Relaxed structures: MgPd2Cu

In MgPd2Cu, every Mg atom was replaced by Zn, In or Sn. Each began in the structure of MgPd2Cu, and the atoms and the lattice relaxed within its symmetry.

MgPd2Cu (Fm-3m), relaxed in MS0 (VASP):
{"group": "Fm-3m", "cell": {"a": 6.068}, "sites": [["Cu", "4b", 0, 0, 0.5], ["Mg", "4a", 0, 0, 0], ["Pd", "8c", 0.25, 0.25, 0.25]]}

MgPd2Cu (Fm-3m), relaxed in HSE06 (our DFT code):
{"group": "Fm-3m", "cell": {"a": 6.137}, "sites": [["Cu", "4b", 0, 0, 0.5], ["Mg", "4a", 0, 0, 0], ["Pd", "8c", 0.25, 0.25, 0.25]]}

MgPd2Cu (Fm-3m), relaxed in HISS+SOC (our DFT code):
{"group": "Fm-3m", "cell": {"a": 6.135}, "sites": [["Cu", "4b", 0, 0, 0.5], ["Mg", "4a", 0, 0, 0], ["Pd", "8c", 0.25, 0.25, 0.25]]}

ZnPd2Cu (Fm-3m), relaxed in r2SCAN (our DFT code):
{"group": "Fm-3m", "cell": {"a": 6.001}, "sites": [["Cu", "4b", 0, 0, 0.5], ["Pd", "8c", 0.25, 0.25, 0.25], ["Zn", "4a", 0, 0, 0]]}

ZnPd2Cu (Fm-3m), relaxed in PBEsol (our DFT code):
{"group": "Fm-3m", "cell": {"a": 5.967}, "sites": [["Cu", "4b", 0, 0, 0.5], ["Pd", "8c", 0.25, 0.25, 0.25], ["Zn", "4a", 0, 0, 0]]}

ZnPd2Cu (Fm-3m), relaxed in LDA (VASP):
{"group": "Fm-3m", "cell": {"a": 5.914}, "sites": [["Cu", "4b", 0, 0, 0.5], ["Pd", "8c", 0.25, 0.25, 0.25], ["Zn", "4a", 0, 0, 0]]}

ZnPd2Cu (Fm-3m), relaxed in MS0 (VASP):
{"group": "Fm-3m", "cell": {"a": 5.964}, "sites": [["Cu", "4b", 0, 0, 0.5], ["Pd", "8c", 0.25, 0.25, 0.25], ["Zn", "4a", 0, 0, 0]]}

ZnPd2Cu (Fm-3m), relaxed in HSE06 (our DFT code):
{"group": "Fm-3m", "cell": {"a": 6.039}, "sites": [["Cu", "4b", 0, 0, 0.5], ["Pd", "8c", 0.25, 0.25, 0.25], ["Zn", "4a", 0, 0, 0]]}

ZnPd2Cu (Fm-3m), relaxed in HISS+SOC (our DFT code):
{"group": "Fm-3m", "cell": {"a": 6.03}, "sites": [["Cu", "4b", 0, 0, 0.5], ["Pd", "8c", 0.25, 0.25, 0.25], ["Zn", "4a", 0, 0, 0]]}

InPd2Cu (Fm-3m), unstable to distortion according to a learned potential, relaxed in LDA (VASP):
{"group": "Fm-3m", "cell": {"a": 6.159}, "sites": [["Cu", "4b", 0, 0, 0.5], ["In", "4a", 0, 0, 0], ["Pd", "8c", 0.25, 0.25, 0.25]]}

InPd2Cu (Fm-3m), unstable to distortion according to a learned potential, relaxed in MS0 (VASP):
{"group": "Fm-3m", "cell": {"a": 6.216}, "sites": [["Cu", "4b", 0, 0, 0.5], ["In", "4a", 0, 0, 0], ["Pd", "8c", 0.25, 0.25, 0.25]]}

InPd2Cu (Fm-3m), unstable to distortion according to a learned potential, relaxed in HSE06 (our DFT code):
{"group": "Fm-3m", "cell": {"a": 6.275}, "sites": [["Cu", "4b", 0, 0, 0.5], ["In", "4a", 0, 0, 0], ["Pd", "8c", 0.25, 0.25, 0.25]]}

InPd2Cu (Fm-3m), unstable to distortion according to a learned potential, relaxed in HISS+SOC (our DFT code):
{"group": "Fm-3m", "cell": {"a": 6.261}, "sites": [["Cu", "4b", 0, 0, 0.5], ["In", "4a", 0, 0, 0], ["Pd", "8c", 0.25, 0.25, 0.25]]}

SnPd2Cu (Fm-3m), unstable to distortion according to a learned potential, relaxed in MS0 (VASP):
{"group": "Fm-3m", "cell": {"a": 6.219}, "sites": [["Cu", "4b", 0, 0, 0.5], ["Pd", "8c", 0.25, 0.25, 0.25], ["Sn", "4a", 0, 0, 0]]}

ZnPd2Cu (Fm-3m), held on the lattice of MgPd2Cu, relaxed in r2SCAN (our DFT code):
{"group": "Fm-3m", "cell": {"a": 6.104}, "sites": [["Cu", "4b", 0, 0, 0.5], ["Pd", "8c", 0.25, 0.25, 0.25], ["Zn", "4a", 0, 0, 0]]}

ZnPd2Cu (Fm-3m), held on the lattice of MgPd2Cu, relaxed in PBEsol (our DFT code):
{"group": "Fm-3m", "cell": {"a": 6.075}, "sites": [["Cu", "4b", 0, 0, 0.5], ["Pd", "8c", 0.25, 0.25, 0.25], ["Zn", "4a", 0, 0, 0]]}

ZnPd2Cu (Fm-3m), held on the lattice of MgPd2Cu, relaxed in LDA (VASP):
{"group": "Fm-3m", "cell": {"a": 6.013}, "sites": [["Cu", "4b", 0, 0, 0.5], ["Pd", "8c", 0.25, 0.25, 0.25], ["Zn", "4a", 0, 0, 0]]}

ZnPd2Cu (Fm-3m), held on the lattice of MgPd2Cu, relaxed in MS0 (VASP):
{"group": "Fm-3m", "cell": {"a": 6.068}, "sites": [["Cu", "4b", 0, 0, 0.5], ["Pd", "8c", 0.25, 0.25, 0.25], ["Zn", "4a", 0, 0, 0]]}

ZnPd2Cu (Fm-3m), held on the lattice of MgPd2Cu, relaxed in HSE06 (our DFT code):
{"group": "Fm-3m", "cell": {"a": 6.137}, "sites": [["Cu", "4b", 0, 0, 0.5], ["Pd", "8c", 0.25, 0.25, 0.25], ["Zn", "4a", 0, 0, 0]]}

ZnPd2Cu (Fm-3m), held on the lattice of MgPd2Cu, relaxed in HISS+SOC (our DFT code):
{"group": "Fm-3m", "cell": {"a": 6.134}, "sites": [["Cu", "4b", 0, 0, 0.5], ["Pd", "8c", 0.25, 0.25, 0.25], ["Zn", "4a", 0, 0, 0]]}
